Relaxed structures: V2O3

Films of V2O3 with (100) faces were cut to different thicknesses. Each has the bulk's composition, and bare surfaces. The in-plane lattice was held at the bulk's, and all atoms relaxed.

The (100) surface of V2O3 (C2/m), 5.0 Å film, relaxed in r2SCAN:
10
Lattice="2.74 0 0 0 6.8088 0 0 0 17.4494" pbc="T T F"
O 1.37 2.083 6.478
O 0 6.52 7.423
V 0 1.776 7.517
V 1.37 5.282 8.079
O 0 3.688 8.372
O 1.37 1.379 9.077
V 0 6.595 9.37
V 1.37 3.291 9.932
O 1.37 5.356 10.026
O 0 2.985 10.971

The (100) surface of V2O3 (C2/m), 5.0 Å film, relaxed in PBEsol:
10
Lattice="2.692 0 0 0 6.8564 0 0 0 17.4494" pbc="T T F"
O 1.346 2.064 6.588
O 0 6.641 7.481
V 0 1.902 7.739
V 1.346 5.364 8.033
O 0 3.842 8.216
O 1.346 1.261 9.233
V 0 6.596 9.417
V 1.346 3.201 9.711
O 1.346 5.319 9.969
O 0 3.039 10.861

The (100) surface of V2O3 (C2/m), 14.9 Å film, relaxed in r2SCAN:
30
Lattice="2.74 0 0 0 6.8088 0 0 0 27.3757" pbc="T T F"
O 1.37 2.09 6.592
O 0 6.64 7.506
V 0 1.896 7.698
V 1.37 5.392 8.036
O 0 3.852 8.212
O 1.37 1.354 9.184
V 0 6.599 9.538
V 1.37 3.268 9.678
O 1.37 5.261 9.939
O 0 3.113 10.962
O 0 0.254 11.465
O 1.37 4.908 12.537
V 1.37 0.099 12.754
V 0 3.581 12.865
O 1.37 2.039 13.191
O 0 6.355 14.185
V 1.37 4.813 14.511
V 0 1.486 14.622
O 0 3.486 14.839
O 1.37 1.331 15.911
O 1.37 5.281 16.414
O 0 3.133 17.436
V 0 5.126 17.698
V 1.37 1.795 17.837
O 0 0.231 18.191
O 1.37 4.543 19.164
V 0 3.002 19.34
V 1.37 6.498 19.677
O 1.37 1.754 19.869
O 0 6.304 20.784

The (100) surface of V2O3 (C2/m), 14.9 Å film, relaxed in PBEsol:
30
Lattice="2.692 0 0 0 6.8564 0 0 0 27.3757" pbc="T T F"
O 1.346 2.065 6.614
O 0 6.701 7.54
V 0 1.935 7.768
V 1.346 5.437 8.038
O 0 3.901 8.169
O 1.346 1.347 9.231
V 1.346 3.295 9.634
V 0 6.654 9.568
O 1.346 5.284 9.932
O 0 3.134 10.959
O 0 0.226 11.46
O 1.346 4.941 12.579
V 1.346 0.08 12.774
V 0 3.566 12.809
O 1.346 2.039 13.153
O 0 6.414 14.223
V 0 1.516 14.602
V 1.346 4.887 14.567
O 0 3.512 14.797
O 1.346 1.371 15.915
O 1.346 5.319 16.416
O 0 3.168 17.444
V 0 5.157 17.742
V 1.346 1.798 17.808
O 0 0.249 18.145
O 1.346 4.551 19.207
V 0 3.016 19.337
V 1.346 6.518 19.608
O 1.346 1.752 19.835
O 0 6.388 20.761

The (100) surface of V2O3 (C2/m), 19.9 Å film, relaxed in r2SCAN:
40
Lattice="2.74 0 0 0 6.8088 0 0 0 32.3388" pbc="T T F"
O 1.37 2.049 6.599
O 0 6.611 7.511
V 0 1.876 7.715
V 1.37 5.368 8.033
O 0 3.834 8.192
O 1.37 1.309 9.195
V 0 6.566 9.542
V 1.37 3.234 9.643
O 1.37 5.226 9.938
O 0 3.085 10.955
O 0 0.207 11.47
O 1.37 4.874 12.59
V 1.37 0.064 12.761
V 0 3.524 12.802
O 1.37 2.017 13.158
O 0 6.353 14.21
V 0 1.496 14.582
V 1.37 4.846 14.59
O 0 3.494 14.803
O 1.37 1.364 15.904
O 1.37 5.289 16.435
O 0 3.159 17.536
V 1.37 1.806 17.748
V 0 5.157 17.756
O 0 0.3 18.129
O 1.37 4.636 19.181
V 0 3.129 19.537
V 1.37 6.589 19.578
O 1.37 1.779 19.749
O 0 6.446 20.869
O 0 3.568 21.384
O 1.37 1.427 22.401
V 1.37 3.419 22.696
V 0 0.087 22.797
O 1.37 5.344 23.143
O 0 2.818 24.147
V 1.37 1.285 24.306
V 0 4.777 24.624
O 0 0.042 24.828
O 1.37 4.604 25.74

The (100) surface of V2O3 (C2/m), 19.9 Å film, relaxed in PBEsol:
40
Lattice="2.692 0 0 0 6.8564 0 0 0 32.3388" pbc="T T F"
O 1.346 2.053 6.613
O 0 6.689 7.539
V 0 1.922 7.766
V 1.346 5.424 8.035
O 0 3.888 8.164
O 1.346 1.335 9.229
V 1.346 3.284 9.627
V 0 6.643 9.565
O 1.346 5.273 9.929
O 0 3.124 10.956
O 0 0.209 11.46
O 1.346 4.929 12.588
V 1.346 0.068 12.775
V 0 3.553 12.798
O 1.346 2.028 13.138
O 0 6.411 14.23
V 0 1.518 14.579
V 1.346 4.887 14.583
O 0 3.509 14.794
O 1.346 1.386 15.916
O 1.346 5.313 16.423
O 0 3.191 17.545
V 1.346 1.812 17.755
V 0 5.182 17.76
O 0 0.289 18.109
O 1.346 4.671 19.2
V 0 3.146 19.541
V 1.346 6.632 19.564
O 1.346 1.771 19.751
O 0 6.491 20.878
O 0 3.575 21.383
O 1.346 1.427 22.41
V 1.346 3.415 22.712
V 0 0.056 22.774
O 1.346 5.365 23.11
O 0 2.811 24.174
V 1.346 1.275 24.303
V 0 4.778 24.573
O 0 0.011 24.8
O 1.346 4.646 25.726
